Relaxed structures: HfB2

In HfB2, one B atom in 16 was replaced by C, Ga or Se. All runs used one cell of 24 atoms, in which the atoms and the lattice relaxed.

Ga substituting for B in HfB2 (P6/mmm), 1 in 16, relaxed in r2SCAN (VASP):
{"group": "P-6m2", "cell": {"a": 6.378, "c": 7.018}, "sites": [["B", "1b", 0, 0, 0.5], ["B", "1e", "2/3", "1/3", 0], ["B", "1f", "2/3", "1/3", 0.5], ["B", "3j", 0.0025, 0.5012, 0], ["B", "3j", 0.1799, 0.3598, 0], ["B", "3k", 0.0014, 0.5007, 0.5], ["B", "3k", 0.1663, 0.3326, 0.5], ["Ga", "1a", 0, 0, 0], ["Hf", "2h", "1/3", "2/3", 0.2536], ["Hf", "6n", 0.3407, 0.1703, 0.2575]]}

Se substituting for B in HfB2 (P6/mmm), 1 in 16, relaxed in r2SCAN (VASP):
{"group": "P-6m2", "cell": {"a": 6.381, "c": 7.057}, "sites": [["B", "1b", 0, 0, 0.5], ["B", "1e", "2/3", "1/3", 0], ["B", "1f", "2/3", "1/3", 0.5], ["B", "3j", 0.188, 0.376, 0], ["B", "3j", 0.5006, 0.0012, 0], ["B", "3k", 0.0015, 0.5008, 0.5], ["B", "3k", 0.1657, 0.3313, 0.5], ["Hf", "2h", "1/3", "2/3", 0.255], ["Hf", "6n", 0.343, 0.1715, 0.2595], ["Se", "1a", 0, 0, 0]]}

Se substituting for B in HfB2 (P6/mmm), 1 in 16, relaxed in PBEsol (VASP):
{"group": "P-6m2", "cell": {"a": 6.37, "c": 6.974}, "sites": [["B", "1b", 0, 0, 0.5], ["B", "1e", "2/3", "1/3", 0], ["B", "1f", "2/3", "1/3", 0.5], ["B", "3j", 0.1874, 0.3748, 0], ["B", "3j", 0.5009, 0.0018, 0], ["B", "3k", 0.0014, 0.5007, 0.5], ["B", "3k", 0.1656, 0.3312, 0.5], ["Hf", "2h", "1/3", "2/3", 0.2547], ["Hf", "6n", 0.3425, 0.1712, 0.2579], ["Se", "1a", 0, 0, 0]]}
